Tetragonal In2Ga3PAs4 from first principles

The starting structure is that of GaAs (F-43m), with 1/5 of the As replaced by P and 2/5 of the Ga replaced by In in one ordered arrangement.

Method
Structure relaxed by PBEsol in the program VASP. Also run on that structure: TPSS (VASP). Relaxed separately: the machine-learned potential PET-OMat-S.

Computing times, on virtual CPUs of a shared server
Method | k-points | One run
PBEsol (VASP) | 6×6×6 | 4.5 min on 1 CPU
TPSS (VASP) | 6×6×6 | 29 min on 2 CPUs
PET-OMat-S | n/a | under 1 s on 1 CPU
One run is the wall time to compute the 10-atom cell from scratch, at fixed geometry with those k-points, plus any analysis of its bands, orbitals and charges, which differs between methods.

The formation energy's elemental references include orthorhombic P. The hardness isn't simulated, but is estimated as 0.151 times the shear modulus, by Teter's empirical rule. In tests on known covalent crystals, that was typically within 20% of the measured hardness, and at times 50% off. It leaves out the hardening of real samples by alloying, dopants and other defects.

Properties
Band gap (eV): PBEsol gives 0.15, TPSS gives 0.35
Formation energy (eV/atom): PBEsol gives −0.253, PET-OMat-S gives −0.280
Volume per atom (Å³): PBEsol gives 24.29, PET-OMat-S gives 25.48
Bulk modulus (GPa): PBEsol gives 65, PET-OMat-S gives 56
Vickers hardness estimate (GPa): PBEsol gives 5.5, PET-OMat-S gives 4.9

The PBEsol gap is so narrow that the bands may be crossed or inverted.

Stability
At 0 K, PBEsol finds no imaginary vibration at the zone centre.

Structure
The crystal is tetragonal (I-4m2). Its primitive cell in POSCAR format:
In2Ga3PAs4
1.0
0 -4.0926 0
-4.0926 0 0
2.0463 -2.0463 -14.5
P Ga As In
1 3 4 2
Direct
0.75 0.75 0.5
0 0 0
0.4044 0.5956 0.1912
0.5956 0.4044 0.8088
0.3571 0.1429 0.2858
0.1429 0.3571 0.7142
0.5478 0.9522 0.9045
0.9522 0.5478 0.0955
0.8016 0.1984 0.3969
0.1984 0.8016 0.6031